Relaxed structures: InAuAs2

In InAuAs2, every Au atom was replaced by Zn, Ag or Cd. Each began in the structure of InAuAs2, and the atoms and the lattice relaxed within its symmetry.

InAuAs2 (P2/m), relaxed in PBEsol (our DFT code):
{"group": "P2/m", "cell": {"a": 4.568, "b": 3.937, "c": 5.037, "beta": 106.86}, "sites": [["As", "2n", 0.2548, 0.5, 0.8172], ["Au", "1a", 0, 0, 0], ["In", "1g", 0.5, 0, 0.5]]}

InAuAs2 (P2/m), relaxed in BEEF-vdW (VASP):
{"group": "P2/m", "cell": {"a": 4.742, "b": 4.056, "c": 5.259, "beta": 105.38}, "sites": [["As", "2n", 0.2644, 0.5, 0.8294], ["Au", "1a", 0, 0, 0], ["In", "1g", 0.5, 0, 0.5]]}

InAuAs2 (P2/m), relaxed in r2SCAN+SOC (our DFT code):
{"group": "P2/m", "cell": {"a": 4.64, "b": 3.94, "c": 5.08, "beta": 106.13}, "sites": [["As", "2n", 0.2604, 0.5, 0.8238], ["Au", "1a", 0, 0, 0], ["In", "1g", 0.5, 0, 0.5]]}

InAuAs2 (P2/m), relaxed in HSE06 (our DFT code):
{"group": "P2/m", "cell": {"a": 4.565, "b": 3.956, "c": 5.196, "beta": 105.91}, "sites": [["As", "2n", 0.2582, 0.5, 0.8258], ["Au", "1a", 0, 0, 0], ["In", "1g", 0.5, 0, 0.5]]}

InAuAs2 (P2/m), relaxed in HSE03 (our DFT code):
{"group": "P2/m", "cell": {"a": 4.572, "b": 3.958, "c": 5.202, "beta": 105.99}, "sites": [["As", "2n", 0.2586, 0.5, 0.8252], ["Au", "1a", 0, 0, 0], ["In", "1g", 0.5, 0, 0.5]]}

InAuAs2 (P2/m), relaxed in optB88-vdW (SIESTA):
{"group": "P2/m", "cell": {"a": 4.722, "b": 4.021, "c": 5.226, "beta": 106.89}, "sites": [["As", "2n", 0.2599, 0.5, 0.8179], ["Au", "1a", 0, 0, 0], ["In", "1g", 0.5, 0, 0.5]]}

InZnAs2 (P2/m), unstable to distortion according to a learned potential, relaxed in PBEsol (our DFT code):
{"group": "P2/m", "cell": {"a": 4.294, "b": 3.764, "c": 5.453, "beta": 109.4}, "sites": [["As", "2n", 0.256, 0.5, 0.8037], ["In", "1g", 0.5, 0, 0.5], ["Zn", "1a", 0, 0, 0]]}

InZnAs2 (P2/m), unstable to distortion according to a learned potential, relaxed in BEEF-vdW (VASP):
{"group": "P2/m", "cell": {"a": 4.468, "b": 3.863, "c": 5.75, "beta": 108.73}, "sites": [["As", "2n", 0.2641, 0.5, 0.8171], ["In", "1g", 0.5, 0, 0.5], ["Zn", "1a", 0, 0, 0]]}

InZnAs2 (P2/m), unstable to distortion according to a learned potential, relaxed in r2SCAN+SOC (our DFT code):
{"group": "P2/m", "cell": {"a": 4.407, "b": 3.812, "c": 5.406, "beta": 107.63}, "sites": [["As", "2n", 0.2667, 0.5, 0.8104], ["In", "1g", 0.5, 0, 0.5], ["Zn", "1a", 0, 0, 0]]}

InZnAs2 (P2/m), unstable to distortion according to a learned potential, relaxed in HSE06 (our DFT code):
{"group": "P2/m", "cell": {"a": 4.329, "b": 3.793, "c": 5.56, "beta": 108.17}, "sites": [["As", "2n", 0.2686, 0.5, 0.8079], ["In", "1g", 0.5, 0, 0.5], ["Zn", "1a", 0, 0, 0]]}

InZnAs2 (P2/m), unstable to distortion according to a learned potential, relaxed in HSE03 (our DFT code):
{"group": "P2/m", "cell": {"a": 4.346, "b": 3.796, "c": 5.559, "beta": 108.14}, "sites": [["As", "2n", 0.2686, 0.5, 0.8083], ["In", "1g", 0.5, 0, 0.5], ["Zn", "1a", 0, 0, 0]]}

InZnAs2 (P2/m), unstable to distortion according to a learned potential, relaxed in optB88-vdW (SIESTA):
{"group": "P2/m", "cell": {"a": 4.388, "b": 3.872, "c": 5.692, "beta": 109.08}, "sites": [["As", "2n", 0.2584, 0.5, 0.8076], ["In", "1g", 0.5, 0, 0.5], ["Zn", "1a", 0, 0, 0]]}

InAgAs2 (P2/m), relaxed in PBEsol (our DFT code):
{"group": "P2/m", "cell": {"a": 4.519, "b": 3.932, "c": 5.104, "beta": 106.91}, "sites": [["Ag", "1a", 0, 0, 0], ["As", "2n", 0.2629, 0.5, 0.8091], ["In", "1g", 0.5, 0, 0.5]]}

InAgAs2 (P2/m), relaxed in BEEF-vdW (VASP):
{"group": "P2/m", "cell": {"a": 4.94, "b": 4.053, "c": 5.114, "beta": 105.2}, "sites": [["Ag", "1a", 0, 0, 0], ["As", "2n", 0.2791, 0.5, 0.8234], ["In", "1g", 0.5, 0, 0.5]]}

InAgAs2 (P2/m), relaxed in r2SCAN+SOC (our DFT code):
{"group": "P2/m", "cell": {"a": 4.75, "b": 3.942, "c": 5.04, "beta": 105.63}, "sites": [["Ag", "1a", 0, 0, 0], ["As", "2n", 0.2777, 0.5, 0.8143], ["In", "1g", 0.5, 0, 0.5]]}

InAgAs2 (P2/m), relaxed in HSE06 (our DFT code) (doubtful: it relaxed to a cell whose proportions differ from the given one's by over 8%):
{"group": "P2/m", "cell": {"a": 4.568, "b": 3.912, "c": 5.285, "beta": 106.53}, "sites": [["Ag", "1a", 0, 0, 0], ["As", "2n", 0.2782, 0.5, 0.8103], ["In", "1g", 0.5, 0, 0.5]]}

InAgAs2 (P2/m), relaxed in optB88-vdW (SIESTA):
{"group": "P2/m", "cell": {"a": 4.786, "b": 4.037, "c": 5.194, "beta": 106.38}, "sites": [["Ag", "1a", 0, 0, 0], ["As", "2n", 0.2709, 0.5, 0.8136], ["In", "1g", 0.5, 0, 0.5]]}

InCdAs2 (P2/m), unstable to distortion according to a learned potential, relaxed in PBEsol (our DFT code):
{"group": "P2/m", "cell": {"a": 4.577, "b": 3.928, "c": 5.42, "beta": 107.52}, "sites": [["As", "2n", 0.1926, 0.5, 0.7121], ["Cd", "1a", 0, 0, 0], ["In", "1g", 0.5, 0, 0.5]]}

InCdAs2 (P2/m), unstable to distortion according to a learned potential, relaxed in BEEF-vdW (VASP):
{"group": "P2/m", "cell": {"a": 4.821, "b": 4.041, "c": 5.635, "beta": 106.64}, "sites": [["As", "2n", 0.1808, 0.5, 0.703], ["Cd", "1a", 0, 0, 0], ["In", "1g", 0.5, 0, 0.5]]}

InCdAs2 (P2/m), unstable to distortion according to a learned potential, relaxed in r2SCAN+SOC (our DFT code):
{"group": "P2/m", "cell": {"a": 4.605, "b": 3.992, "c": 5.461, "beta": 105.61}, "sites": [["As", "2n", 0.1872, 0.5, 0.7054], ["Cd", "1a", 0, 0, 0], ["In", "1g", 0.5, 0, 0.5]]}

InCdAs2 (P2/m), unstable to distortion according to a learned potential, relaxed in HSE06 (our DFT code):
{"group": "P2/m", "cell": {"a": 4.544, "b": 3.986, "c": 5.57, "beta": 104.67}, "sites": [["As", "2n", 0.1831, 0.5, 0.702], ["Cd", "1a", 0, 0, 0], ["In", "1g", 0.5, 0, 0.5]]}

InCdAs2 (P2/m), unstable to distortion according to a learned potential, relaxed in HSE03 (our DFT code):
{"group": "P2/m", "cell": {"a": 4.586, "b": 3.983, "c": 5.561, "beta": 104.71}, "sites": [["As", "2n", 0.1818, 0.5, 0.702], ["Cd", "1a", 0, 0, 0], ["In", "1g", 0.5, 0, 0.5]]}

InCdAs2 (P2/m), unstable to distortion according to a learned potential, relaxed in optB88-vdW (SIESTA):
{"group": "P2/m", "cell": {"a": 4.765, "b": 4.051, "c": 5.546, "beta": 107.04}, "sites": [["As", "2n", 0.1885, 0.5, 0.711], ["Cd", "1a", 0, 0, 0], ["In", "1g", 0.5, 0, 0.5]]}

InZnAs2 (P2/m), held on the lattice of InAuAs2, relaxed in r2SCAN (our DFT code):
{"group": "P2/m", "cell": {"a": 4.651, "b": 3.949, "c": 5.078, "beta": 105.98}, "sites": [["As", "2n", 0.2657, 0.5, 0.8205], ["In", "1g", 0.5, 0, 0.5], ["Zn", "1a", 0, 0, 0]]}

InZnAs2 (P2/m), held on the lattice of InAuAs2, relaxed in PBEsol (our DFT code):
{"group": "P2/m", "cell": {"a": 4.568, "b": 3.937, "c": 5.037, "beta": 106.86}, "sites": [["As", "2n", 0.257, 0.5, 0.8155], ["In", "1g", 0.5, 0, 0.5], ["Zn", "1a", 0, 0, 0]]}

InZnAs2 (P2/m), held on the lattice of InAuAs2, relaxed in BEEF-vdW (VASP):
{"group": "P2/m", "cell": {"a": 4.741, "b": 4.057, "c": 5.262, "beta": 105.37}, "sites": [["As", "2n", 0.2659, 0.5, 0.8294], ["In", "1g", 0.5, 0, 0.5], ["Zn", "1a", 0, 0, 0]]}

InZnAs2 (P2/m), held on the lattice of InAuAs2, relaxed in r2SCAN+SOC (our DFT code):
{"group": "P2/m", "cell": {"a": 4.641, "b": 3.94, "c": 5.079, "beta": 106.13}, "sites": [["As", "2n", 0.2659, 0.5, 0.8188], ["In", "1g", 0.5, 0, 0.5], ["Zn", "1a", 0, 0, 0]]}

InZnAs2 (P2/m), held on the lattice of InAuAs2, relaxed in HSE06 (our DFT code):
{"group": "P2/m", "cell": {"a": 4.566, "b": 3.957, "c": 5.194, "beta": 105.89}, "sites": [["As", "2n", 0.267, 0.5, 0.8182], ["In", "1g", 0.5, 0, 0.5], ["Zn", "1a", 0, 0, 0]]}

InZnAs2 (P2/m), held on the lattice of InAuAs2, relaxed in HSE03 (our DFT code):
{"group": "P2/m", "cell": {"a": 4.573, "b": 3.959, "c": 5.2, "beta": 105.98}, "sites": [["As", "2n", 0.2667, 0.5, 0.8185], ["In", "1g", 0.5, 0, 0.5], ["Zn", "1a", 0, 0, 0]]}

InZnAs2 (P2/m), held on the lattice of InAuAs2, relaxed in optB88-vdW (SIESTA):
{"group": "P2/m", "cell": {"a": 4.722, "b": 4.021, "c": 5.226, "beta": 106.89}, "sites": [["As", "2n", 0.2606, 0.5, 0.8167], ["In", "1g", 0.5, 0, 0.5], ["Zn", "1a", 0, 0, 0]]}
